Tetragonal KLaZr2Se6 from first principles

KLaZr2Se6 was derived from KLaHf2O6 (P4/mmm; itself made from SrTiO3 by substitution) by replacing O by Se, then replacing Hf by Zr.

We optimised the atoms and lattice with plane-wave PBEsol in VASP, keeping the symmetry. For comparison we relaxed it with the machine-learned potential PET-OMat-S and r2SCAN (our DFT code).

Computing times, on virtual CPUs of a shared Intel Xeon (Granite Rapids) server
Method | k-points | One run
PBEsol (VASP) | 6×6×3 | not given
r2SCAN (our DFT code) | 6×6×3 | 76 s on 1 CPU
PET-OMat-S | n/a | under 1 s on 1 CPU
One run is the wall time to compute the 10-atom cell from scratch, at fixed geometry with those k-points, plus any analysis of its bands, orbitals and charges, which differs between methods.

A machine-learned potential finds that this structure, once disturbed, distorts and gains at least 120 meV per atom.

The crystal is tetragonal (P4/mmm). Its primitive cell in POSCAR format:
KLaZr2Se6
1.0
5.1713 0 0
0 5.1713 0
0 0 10.3159
Se K La Zr
6 1 1 2
Direct
0 0.5 0.2889
0.5 0 0.2889
0.5 0.5 0
0 0.5 0.7111
0.5 0 0.7111
0.5 0.5 0.5
0 0 0
0 0 0.5
0.5 0.5 0.2505
0.5 0.5 0.7495

Property | Method and value
Band gap (eV) | PBEsol gives 0.00, r2SCAN gives 0.25
Formation energy (eV/atom) | PBEsol gives −1.344, PET-OMat-S gives −1.350, r2SCAN gives −1.597
Volume per atom (Å³) | PBEsol gives 27.59, PET-OMat-S gives 28.72, r2SCAN gives 28.41

It has no band gap in PBEsol.

At 0 K, PET-OMat-S finds it unstable, with imaginary vibration at the zone centre (down to 77i cm⁻¹).